Relaxed structures: LaLuAl2O6

Hydrostatic pressure was applied to LaLuAl2O6. The atoms and the lattice relaxed at each pressure.

LaLuAl2O6 (P4/mmm), at 1.5 GPa, relaxed in PBE (Quantum ESPRESSO):
{"group": "P4/mmm", "cell": {"a": 3.732, "c": 7.459}, "sites": [["Al", "2g", 0, 0, 0.2566], ["La", "1c", 0.5, 0.5, 0], ["Lu", "1d", 0.5, 0.5, 0.5], ["O", "1a", 0, 0, 0], ["O", "1b", 0, 0, 0.5], ["O", "4i", 0, 0.5, 0.2596]]}

LaLuAl2O6 (P4/mmm), at 3 GPa, relaxed in PBE (Quantum ESPRESSO):
{"group": "P4/mmm", "cell": {"a": 3.723, "c": 7.44}, "sites": [["Al", "2g", 0, 0, 0.2565], ["La", "1c", 0.5, 0.5, 0], ["Lu", "1d", 0.5, 0.5, 0.5], ["O", "1a", 0, 0, 0], ["O", "1b", 0, 0, 0.5], ["O", "4i", 0, 0.5, 0.2596]]}

LaLuAl2O6 (P4/mmm), at 4.5 GPa, relaxed in PBE (Quantum ESPRESSO):
{"group": "P4/mmm", "cell": {"a": 3.715, "c": 7.422}, "sites": [["Al", "2g", 0, 0, 0.2564], ["La", "1c", 0.5, 0.5, 0], ["Lu", "1d", 0.5, 0.5, 0.5], ["O", "1a", 0, 0, 0], ["O", "1b", 0, 0, 0.5], ["O", "4i", 0, 0.5, 0.2596]]}
